Relaxed structures: ScHf5N6

In ScHf5N6, one N atom in 18 (site 1 of 2) was replaced by C, P or S. All runs used one cell of 36 atoms, in which the atoms and the lattice relaxed.

ScHf5N6 (C2/m), relaxed in HSE06:
{"group": "C2/m", "cell": {"a": 5.524, "b": 9.584, "c": 5.523, "beta": 109.47}, "sites": [["Hf", "2d", 0, 0.5, 0.5], ["Hf", "4g", 0, 0.3338, 0], ["Hf", "4h", 0, 0.1639, 0.5], ["N", "4i", 0.2488, 0, 0.7533], ["N", "8j", 0.2495, 0.1662, 0.2507], ["Sc", "2a", 0, 0, 0]]}

C substituting for N (site 1 of 2) in ScHf5N6 (C2/m), 1 in 18, relaxed in r2SCAN:
36
Lattice="-0.9347 -4.804 -5.222 -0.9347 4.804 -5.222 7.3781 0 -5.2264" pbc="T T T"
Hf 1.824 0 -13.053
Hf 4.608 -1.562 -13.044
Hf 4.608 1.562 -13.044
C 5.515 0 -11.746
Hf 6.429 -1.58 -10.466
Sc 3.68 0 -10.464
Hf 6.429 1.58 -10.466
Hf 3.671 -3.194 -10.448
Hf 0.906 -1.59 -10.433
Sc -1.864 0 -10.435
Hf 0.906 1.59 -10.433
Hf 3.671 3.194 -10.448
N 1.832 0 -9.154
N -0.933 -1.605 -9.135
N 4.592 -1.605 -9.129
N -0.933 1.605 -9.135
N 4.592 1.605 -9.129
Hf 2.749 -1.57 -7.847
Hf -0.027 0 -7.813
Hf 5.515 0 -7.843
Hf 2.749 1.57 -7.847
N 3.665 -3.188 -6.544
N 0.922 -1.617 -6.529
N 6.451 -1.582 -6.541
N 3.688 0 -6.514
N 0.922 1.617 -6.529
N 6.451 1.582 -6.541
N 3.665 3.188 -6.544
Sc 1.835 0 -5.231
N 2.763 -1.594 -3.91
N 0.003 0 -3.903
N 5.523 0 -3.946
N 2.763 1.594 -3.91
Hf 0.92 -1.591 -2.61
Hf 0.92 1.591 -2.61
N 1.837 0 -1.305

C substituting for N (site 1 of 2) in ScHf5N6 (C2/m), 1 in 18, relaxed in PBEsol:
36
Lattice="-0.93 -4.7774 -5.1911 -0.93 4.7774 -5.1911 7.3367 0 -5.1948" pbc="T T T"
Hf 4.576 -1.561 -12.972
Hf 1.811 0 -12.977
Hf 4.576 1.561 -12.972
C 5.483 0 -11.676
Hf 3.651 -3.18 -10.386
Hf 0.899 -1.585 -10.375
Hf 6.396 -1.578 -10.397
Sc -1.856 0 -10.375
Sc 3.654 0 -10.398
Hf 0.899 1.585 -10.375
Hf 6.396 1.578 -10.397
Hf 3.651 3.18 -10.386
N -0.93 -1.591 -9.08
N 4.565 -1.592 -9.079
N 1.822 0 -9.099
N -0.93 1.591 -9.08
N 4.565 1.592 -9.079
Hf 2.736 -1.566 -7.798
Hf -0.023 0 -7.771
Hf 5.487 0 -7.795
Hf 2.736 1.566 -7.798
N 3.648 -3.176 -6.502
N 0.914 -1.602 -6.49
N 6.416 -1.576 -6.499
N 3.661 0 -6.478
N 0.914 1.602 -6.49
N 6.416 1.576 -6.499
N 3.648 3.176 -6.502
Sc 1.825 0 -5.197
N 2.746 -1.586 -3.889
N 0.002 0 -3.887
N 5.497 0 -3.917
N 2.746 1.586 -3.889
Hf 0.914 -1.58 -2.595
Hf 0.914 1.58 -2.595
N 1.827 0 -1.293

C substituting for N (site 1 of 2) in ScHf5N6 (C2/m), 1 in 18, relaxed in HSE06:
36
Lattice="-0.9328 -4.7981 -5.2159 -0.9328 4.7981 -5.2159 7.3708 0 -5.2218" pbc="T T T"
Hf 4.605 -1.56 -13.03
Hf 1.822 0 -13.039
Hf 4.605 1.56 -13.03
C 5.505 0 -11.73
Hf 6.424 -1.579 -10.457
Sc 3.68 0 -10.454
Hf 6.424 1.579 -10.457
Hf 3.668 -3.191 -10.435
Hf 0.908 -1.587 -10.42
Sc -1.861 0 -10.424
Hf 0.908 1.587 -10.42
Hf 3.668 3.191 -10.435
N -0.934 -1.599 -9.127
N 4.586 -1.599 -9.121
N 1.839 0 -9.149
N -0.934 1.599 -9.127
N 4.586 1.599 -9.121
Hf 2.746 -1.568 -7.84
Hf -0.025 0 -7.805
Hf 5.51 0 -7.833
Hf 2.746 1.568 -7.84
N 3.664 -3.187 -6.534
N 0.925 -1.611 -6.518
N 6.448 -1.575 -6.532
N 3.679 0 -6.503
N 0.925 1.611 -6.518
N 6.448 1.575 -6.532
N 3.664 3.187 -6.534
Sc 1.836 0 -5.225
N 2.757 -1.587 -3.91
N 0.01 0 -3.901
N 5.524 0 -3.947
N 2.757 1.587 -3.91
Hf 0.921 -1.59 -2.608
Hf 0.921 1.59 -2.608
N 1.827 0 -1.3

P substituting for N (site 1 of 2) in ScHf5N6 (C2/m), 1 in 18, relaxed in r2SCAN:
36
Lattice="-0.9417 -4.8453 -5.2633 -0.9417 4.8453 -5.2633 7.4386 0 -5.2688" pbc="T T T"
Sc 5.553 0 -15.788
N -0.015 0 -11.836
P 5.537 0 -11.815
Sc 3.581 0 -10.456
N 1.849 -3.232 -9.203
N -0.908 -1.591 -9.193
N 4.597 -1.597 -9.218
N 1.842 0 -9.221
N -0.908 1.591 -9.193
N 4.597 1.597 -9.218
N 1.849 3.232 -9.203
Hf 5.516 -3.167 -7.978
Hf 5.516 3.167 -7.978
Hf 2.775 -1.594 -7.893
Hf 0.072 0 -7.948
Hf 5.576 0 -7.916
Hf 2.775 1.594 -7.893
N 3.675 -3.212 -6.607
N 0.951 -1.638 -6.58
N 6.507 -1.58 -6.595
N 3.712 0 -6.576
N 0.951 1.638 -6.58
N 6.507 1.58 -6.595
N 3.675 3.212 -6.607
Hf 1.857 -3.228 -5.268
Hf 4.647 -1.613 -5.28
Sc 1.847 0 -5.258
Hf 4.647 1.613 -5.28
Hf 1.857 3.228 -5.268
Hf -0.876 -1.703 -5.187
Hf -0.876 1.703 -5.187
N 5.553 0 -3.994
N 0.026 0 -3.924
Hf 0.928 -1.591 -2.622
Hf 3.722 0 -2.647
Hf 0.928 1.591 -2.622

P substituting for N (site 1 of 2) in ScHf5N6 (C2/m), 1 in 18, relaxed in PBEsol:
36
Lattice="-0.9372 -4.818 -5.2326 -0.9372 4.818 -5.2326 7.3948 0 -5.2366" pbc="T T T"
Sc 5.519 0 -15.694
N -0.019 0 -11.764
P 5.498 0 -11.741
Sc 3.554 0 -10.392
N 1.835 -3.214 -9.152
N 4.572 -1.584 -9.171
N 1.831 0 -9.165
N 4.572 1.584 -9.171
N 1.835 3.214 -9.152
N -0.909 -1.58 -9.134
N -0.909 1.58 -9.134
Hf 5.477 -3.144 -7.932
Hf 0.074 0 -7.901
Hf 5.542 0 -7.868
Hf 5.477 3.144 -7.932
Hf 2.756 -1.588 -7.845
Hf 2.756 1.588 -7.845
N 3.659 -3.198 -6.566
N 6.47 -1.576 -6.554
N 6.47 1.576 -6.554
N 3.659 3.198 -6.566
N 0.941 -1.622 -6.538
N 3.686 0 -6.539
N 0.941 1.622 -6.538
Hf 4.618 -1.604 -5.25
Hf 4.618 1.604 -5.25
Hf 1.846 -3.21 -5.239
Hf -0.867 -1.7 -5.159
Sc 1.837 0 -5.227
Hf -0.867 1.7 -5.159
Hf 1.846 3.21 -5.239
N 5.526 0 -3.967
N 0.022 0 -3.907
Hf 0.925 -1.584 -2.604
Hf 3.7 0 -2.63
Hf 0.925 1.584 -2.604

P substituting for N (site 1 of 2) in ScHf5N6 (C2/m), 1 in 18, relaxed in HSE06:
36
Lattice="-0.9396 -4.8399 -5.2576 -0.9396 4.8399 -5.2576 7.4289 0 -5.2642" pbc="T T T"
Sc 5.547 0 -15.773
N -0.021 0 -11.819
P 5.527 0 -11.801
Hf 0.915 -1.613 -10.518
Hf 0.915 1.613 -10.518
Sc 3.577 0 -10.442
N -0.912 -1.584 -9.187
N 4.591 -1.591 -9.212
N 1.847 0 -9.214
N -0.912 1.584 -9.187
N 4.591 1.591 -9.212
Hf 5.509 -3.164 -7.972
Hf 5.509 3.164 -7.972
Hf 2.774 -1.59 -7.886
Hf 0.073 0 -7.943
Hf 5.568 0 -7.911
Hf 2.774 1.59 -7.886
N 3.674 -3.214 -6.599
N 0.953 -1.63 -6.571
N 6.503 -1.573 -6.584
N 3.701 0 -6.563
N 0.953 1.63 -6.571
N 6.503 1.573 -6.584
N 3.674 3.214 -6.599
Hf 4.64 -1.611 -5.275
Sc 1.844 0 -5.253
Hf 4.64 1.611 -5.275
Hf -0.874 -1.698 -5.178
Hf -0.874 1.698 -5.178
N 5.553 0 -3.997
N 2.784 -1.604 -3.939
N 0.035 0 -3.924
N 2.784 1.604 -3.939
Hf 0.927 -1.588 -2.62
Hf 3.718 0 -2.643
Hf 0.927 1.588 -2.62

S substituting for N (site 1 of 2) in ScHf5N6 (C2/m), 1 in 18, relaxed in r2SCAN:
36
Lattice="-0.9371 -4.8367 -5.2645 -0.9371 4.8367 -5.2645 7.4315 0 -5.2751" pbc="T T T"
Sc 5.552 0 -15.794
N -0.004 0 -11.837
S 5.543 0 -11.826
Sc 3.568 0 -10.439
N 1.851 -3.222 -9.208
N -0.902 -1.571 -9.183
N 4.595 -1.577 -9.246
N 1.847 0 -9.221
N -0.902 1.571 -9.183
N 4.595 1.577 -9.246
N 1.851 3.222 -9.208
Hf 5.497 -3.131 -8.012
Hf 0.1 0 -7.986
Hf 5.497 3.131 -8.012
Hf 2.789 -1.603 -7.893
Hf 5.575 0 -7.929
Hf 2.789 1.603 -7.893
N 3.689 -3.22 -6.608
N 0.94 -1.622 -6.587
N 6.503 -1.603 -6.596
N 3.707 0 -6.583
N 0.94 1.622 -6.587
N 6.503 1.603 -6.596
N 3.689 3.22 -6.608
Hf 1.849 -3.211 -5.275
Hf 4.647 -1.608 -5.281
Sc 1.845 0 -5.257
Hf 4.647 1.608 -5.281
Hf 1.849 3.211 -5.275
Hf -0.861 -1.728 -5.149
Hf -0.861 1.728 -5.149
N 5.559 0 -3.981
N 0.017 0 -3.943
Hf 3.717 0 -2.657
Hf 0.924 -1.588 -2.626
Hf 0.924 1.588 -2.626

S substituting for N (site 1 of 2) in ScHf5N6 (C2/m), 1 in 18, relaxed in PBEsol:
36
Lattice="-0.9327 -4.8091 -5.2339 -0.9327 4.8091 -5.2339 7.3852 0 -5.2425" pbc="T T T"
Sc 5.516 0 -15.703
N -0.011 0 -11.767
S 5.5 0 -11.751
Sc 3.545 0 -10.378
N 1.836 -3.206 -9.156
N 4.572 -1.57 -9.192
N 1.834 0 -9.167
N 4.572 1.57 -9.192
N 1.836 3.206 -9.156
N -0.906 -1.567 -9.129
N -0.906 1.567 -9.129
Hf 5.459 -3.118 -7.955
Hf 5.459 3.118 -7.955
Hf 0.093 0 -7.931
Hf 5.539 0 -7.875
Hf 2.764 -1.592 -7.845
Hf 2.764 1.592 -7.845
N 3.67 -3.204 -6.566
N 6.463 -1.593 -6.556
N 6.463 1.593 -6.556
N 3.67 3.204 -6.566
N 0.932 -1.609 -6.544
N 3.68 0 -6.543
N 0.932 1.609 -6.544
Hf 4.614 -1.6 -5.252
Hf 4.614 1.6 -5.252
Hf 1.841 -3.197 -5.245
Sc 1.835 0 -5.227
Hf 1.841 3.197 -5.245
Hf -0.855 -1.716 -5.135
Hf -0.855 1.716 -5.135
N 5.527 0 -3.96
N 0.015 0 -3.922
Hf 0.922 -1.58 -2.607
Hf 3.694 0 -2.636
Hf 0.922 1.58 -2.607

S substituting for N (site 1 of 2) in ScHf5N6 (C2/m), 1 in 18, relaxed in HSE06:
36
Lattice="-0.9351 -4.8305 -5.2581 -0.9351 4.8305 -5.2581 7.421 0 -5.2697" pbc="T T T"
Sc 5.547 0 -15.776
N -0.01 0 -11.819
S 5.531 0 -11.81
Sc 3.564 0 -10.423
N -0.907 -1.565 -9.178
N 4.588 -1.571 -9.237
N 1.85 0 -9.211
N -0.907 1.565 -9.178
N 4.588 1.571 -9.237
Hf 5.492 -3.13 -8.004
Hf 0.097 0 -7.978
Hf 5.492 3.13 -8.004
Hf 2.786 -1.6 -7.887
Hf 5.564 0 -7.924
Hf 2.786 1.6 -7.887
N 3.687 -3.221 -6.598
N 0.942 -1.614 -6.576
N 6.497 -1.594 -6.586
N 3.697 0 -6.57
N 0.942 1.614 -6.576
N 6.497 1.594 -6.586
N 3.687 3.221 -6.598
Hf 1.846 -3.209 -5.264
Hf 4.642 -1.608 -5.271
Sc 1.842 0 -5.253
Hf 4.642 1.608 -5.271
Hf 1.846 3.209 -5.264
Hf -0.861 -1.721 -5.142
Hf -0.861 1.721 -5.142
N 5.556 0 -3.985
N 2.781 -1.604 -3.941
N 0.027 0 -3.938
N 2.781 1.604 -3.941
Hf 3.713 0 -2.652
Hf 0.923 -1.588 -2.625
Hf 0.923 1.588 -2.625
